Pb4Cd2SeTe5 (P3m1)

This crystal was built from Pb4Sn2SeTe5 (P3m1; itself made from PbTe by substitution) by replacing Sn by Cd.

We optimised the atoms and lattice with plane-wave PBEsol in our DFT code, keeping the symmetry. We then ran the hybrid HSE06 (VASP) and TASK (VASP) on the result. For comparison we relaxed it with the machine-learned potential PET-OMat-S.

Computing times, on virtual CPUs of a shared AMD EPYC server
Method | k-points | One run
PBEsol (our DFT code) | 8×8×2 | 1.9 min on 1 CPU
TASK (VASP) | 8×8×2 | not given
r2SCAN (VASP) | 8×8×2 | not given
Hartree-Fock (our DFT code) | 4×4×1 | 3 min on 2 CPUs
HSE06 (VASP) | 4×4×1 | not given
PET-OMat-S | n/a | under 1 s on 1 CPU
One run is the wall time to compute the 12-atom cell from scratch, at fixed geometry with those k-points, plus any analysis of its bands, orbitals and charges, which differs between methods.

Spin-orbit coupling is left out of the properties listed below, though the crystal holds Pb and Te. TASK is a meta-GGA for band gaps, whose exchange depends strongly on the kinetic energy density, with LDA correlation.

Band gap (eV): PBEsol gives 0.10, HSE06 gives 0.51, TASK gives 0.71
Formation energy (eV/atom): PBEsol gives −0.354, PET-OMat-S gives −0.388
Volume per atom (Å³): PBEsol gives 30.28, PET-OMat-S gives 32.20
Bulk modulus (GPa): PET-OMat-S gives 41
Harmonic-mean electron mass (m_e): TASK gives 0.164
Harmonic-mean hole mass (m_e): TASK gives 0.35

Hartree-Fock typically makes a semiconductor's gap 5.9 eV too wide. Hartree-Fock in our DFT code disagrees on the band gap, giving 4.59 eV.

At 0 K, PET-OMat-S finds no imaginary vibration in a supercell of 48 atoms.

The crystal is trigonal, P3m1 (No. 156), with a = 4.414 Å, c = 21.537 Å. Its sites are Se 1b (1/3, 2/3, 0.1530); Cd 1c (2/3, 1/3, 0.0868), 1a (0, 0, 0.7561); Te 1a (0, 0, 0.0122), 1c (2/3, 1/3, 0.3223), 1a (0, 0, 0.5011), 1b (1/3, 2/3, 0.6810), 1c (2/3, 1/3, 0.8316); Pb 1a (0, 0, 0.2326), 1b (1/3, 2/3, 0.4115), 1c (2/3, 1/3, 0.5899), 1b (1/3, 2/3, 0.9219).